Tetragonal V2Pt9Ga from first principles

The starting structure is a calculated one from the Alexandria database (agm005839495).

VASP relaxed the cell in PBEsol, with PBE PAW potentials (V_sv, Ga_d, Pt), a 500 eV cutoff, Gaussian smearing of 0.1 eV. That geometry also served for r2SCAN (VASP) and MS1 (VASP). A copy was also relaxed with the machine-learned potential MACE-MPA-0.

Computing times, on virtual CPUs of a shared Intel Xeon server
Method | k-points | One run
PBEsol (VASP) | 8×8×3 | not given
r2SCAN (VASP) | 8×8×3 | not given
MS1 (VASP) | 8×8×3 | not given
MACE-MPA-0 | n/a | under 1 s on 1 CPU
PBEsol+DMFT (w2dynamics) | 10×10×4 | 11 min on 8 CPUs
One run is the wall time to compute the 12-atom cell from scratch, at fixed geometry with those k-points, plus any analysis of its bands, orbitals and charges, which differs between methods. DMFT's k-points and times are for primitive cells, which can have fewer atoms, and one run covers its bands and all the iterations of its loop.

MS1 is a meta-GGA “made simple”, with one fitted parameter. The density of states is a broadened average over interpolated bands, and can be 20% or more from the value at the Fermi level itself. The spins were started parallel, and another order may lie lower.

{"space_group": "P4/mmm (No. 123)", "abc_angstrom": [3.869, 3.869, 11.665], "angles": [90, 90, 90], "sites": [["V", "2g", 0, 0, 0.331], ["Ga", "1a", 0, 0, 0], ["Pt", "1c", 0.5, 0.5, 0], ["Pt", "2e", 0, 0.5, 0.5], ["Pt", "2h", 0.5, 0.5, 0.3353], ["Pt", "4i", 0, 0.5, 0.172]]}

At 0 K, MACE-MPA-0 finds no imaginary vibration in a supercell of 48 atoms.

Property | Method and value
Formation energy (eV/atom) | PBEsol gives −0.470, MACE-MPA-0 gives −0.463
Bulk modulus (GPa) | MACE-MPA-0 gives 240
Density of states within 0.4 eV of E_F (states/eV per atom) | PBEsol gives 0.86, r2SCAN gives 0.74, MS1 gives 0.61